Relaxed structures: InGa3As3Sb

One point defect at a time was put into InGa3As3Sb: As vacancy (next to 3 Ga and 1 In); Sb-on-As antisite (next to 3 Ga and 1 In). The perfect cell has 32 atoms. Its lattice was held, and the atoms relaxed.

A neutral As vacancy (next to 3 Ga and 1 In) in InGa3As3Sb (Pm), 32-atom cell, relaxed in r2SCAN:
31
Lattice="-6.8479 0 -7.1941 6.872 0 -7.217 6.8599 -8.3164 -0.0115" pbc="T T T"
Ga 7.129 -8.293 -13.249
In 3.456 -6.237 -12.181
In 3.463 -2.115 -12.17
As 0.798 -2.132 -12.031
Sb 4.416 -6.237 -9.56
Ga 0.152 -2.083 -9.593
Sb -2.486 -2.082 -9.524
Sb 4.374 -2.076 -9.535
Ga 6.975 -6.237 -9.084
As 0.944 -4.188 -8.462
Ga 3.433 -8.315 -8.314
Ga 10.361 -8.253 -8.323
Ga 3.433 -4.16 -8.314
As 7.846 -4.093 -8.287
As 0.986 -0.065 -8.276
As 11.436 -8.283 -6.135
As -2.283 -4.192 -6.112
Ga 6.724 -8.282 -5.983
As 4.204 -8.155 -6.021
As 4.204 -4.319 -6.021
Ga 0.257 -4.182 -6.032
Ga 6.724 -4.193 -5.983
In 2.366 -6.237 -5.057
In 3.451 -2.044 -4.964
As 7.643 -6.237 -4.86
As 0.786 -2.026 -4.826
Sb 4.136 -6.237 -2.614
Ga 6.88 -6.237 -2.48
Ga 0.14 -2.075 -2.387
As 7.792 -8.287 -1.268
Ga 3.489 -4.221 -1.106

A neutral As vacancy (next to 3 Ga and 1 In) in InGa3As3Sb (Pm), 32-atom cell, relaxed in PBEsol:
31
Lattice="-6.8251 0 -7.1717 6.8468 0 -7.1924 6.8359 -8.2968 -0.0103" pbc="T T T"
Ga 7.103 -8.286 -13.207
In 3.444 -6.223 -12.121
In 3.455 -2.103 -12.132
As 0.794 -2.14 -12
Ga 0.161 -2.072 -9.558
Sb 4.434 -6.223 -9.526
Sb -2.475 -2.068 -9.485
Sb 4.361 -2.08 -9.495
Ga 7.033 -6.223 -9.216
As 0.947 -4.185 -8.435
Ga 3.432 -8.28 -8.263
Ga 10.324 -8.233 -8.297
Ga 3.432 -4.165 -8.263
As 7.82 -4.088 -8.266
As 0.984 -0.06 -8.256
As 11.402 -8.262 -6.111
As -2.27 -4.183 -6.091
Ga 6.683 -8.244 -5.976
As 4.161 -8.084 -5.954
As 4.161 -4.361 -5.954
Ga 0.257 -4.159 -6.015
Ga 6.683 -4.201 -5.976
In 2.215 -6.223 -4.964
In 3.444 -2.045 -4.95
As 7.622 -6.223 -4.845
As 0.783 -2.008 -4.818
Sb 4.116 -6.223 -2.629
Ga 6.856 -6.223 -2.474
Ga 0.15 -2.076 -2.376
As 7.772 -8.26 -1.264
Ga 3.477 -4.212 -1.104

A neutral Sb-on-As antisite (next to 3 Ga and 1 In) in InGa3As3Sb (Pm), 32-atom cell, relaxed in r2SCAN:
32
Lattice="-6.8479 0 -7.1941 6.872 0 -7.217 6.8599 -8.3164 -0.0115" pbc="T T T"
As 4.345 -4.136 -13.322
Ga -0.054 -0.101 -13.314
In 3.405 -6.237 -12.104
In 3.37 -2.062 -12.104
As 0.742 -2.09 -12.037
Ga 0.139 -2.063 -9.603
Sb 4.334 -6.237 -9.499
Ga 6.973 -6.237 -9.467
Sb -2.503 -2.075 -9.518
Sb 4.357 -2.083 -9.53
As 0.915 -4.127 -8.409
As 7.775 -4.145 -8.366
As 0.915 -0.014 -8.355
Ga 3.378 -4.148 -8.298
Ga -3.482 -0.01 -8.286
Ga 3.378 -0.004 -8.322
Ga -0.066 -4.057 -6.109
As 4.402 -4.139 -6.115
As -2.458 -0.02 -6.104
As 4.333 -0.022 -6.117
Ga 6.869 -4.156 -6.034
Ga 0.009 -0.002 -6.022
In 3.509 -6.237 -4.899
In 3.358 -2.096 -4.898
Sb 0.739 -6.237 -4.828
As 7.609 -6.237 -4.833
As 0.73 -2.069 -4.832
Ga 7.016 -6.237 -2.381
Ga 0.127 -2.096 -2.397
Sb 4.38 -6.237 -2.293
As 0.902 -0.031 -1.203
Ga 3.366 -4.154 -1.117

A neutral Sb-on-As antisite (next to 3 Ga and 1 In) in InGa3As3Sb (Pm), 32-atom cell, relaxed in PBEsol:
32
Lattice="-6.8251 0 -7.1717 6.8468 0 -7.1924 6.8359 -8.2968 -0.0103" pbc="T T T"
As 4.326 -4.126 -13.276
Ga -0.054 -0.1 -13.273
In 3.393 -6.223 -12.062
In 3.357 -2.056 -12.061
As 0.737 -2.082 -11.998
Ga 0.139 -2.056 -9.574
Sb 4.317 -6.223 -9.467
Sb -2.494 -2.069 -9.486
Sb 4.341 -2.079 -9.496
Ga 6.948 -6.223 -9.437
As 0.906 -4.117 -8.385
Ga 3.362 -4.138 -8.269
As 7.742 -4.134 -8.34
Ga -3.474 -0.01 -8.259
As 0.907 -0.015 -8.33
Ga 3.361 -0.004 -8.296
As 4.387 -4.129 -6.092
Ga -0.065 -4.048 -6.091
As -2.448 -0.02 -6.081
As 4.315 -0.022 -6.094
Ga 6.85 -4.146 -6.012
Ga 0.014 -0.002 -6.001
In 3.496 -6.223 -4.88
In 3.346 -2.092 -4.879
Sb 0.734 -6.223 -4.814
As 7.583 -6.223 -4.817
As 0.726 -2.066 -4.816
Ga 6.996 -6.223 -2.374
Ga 0.128 -2.092 -2.392
Sb 4.367 -6.223 -2.283
As 0.895 -0.031 -1.203
Ga 3.351 -4.145 -1.114
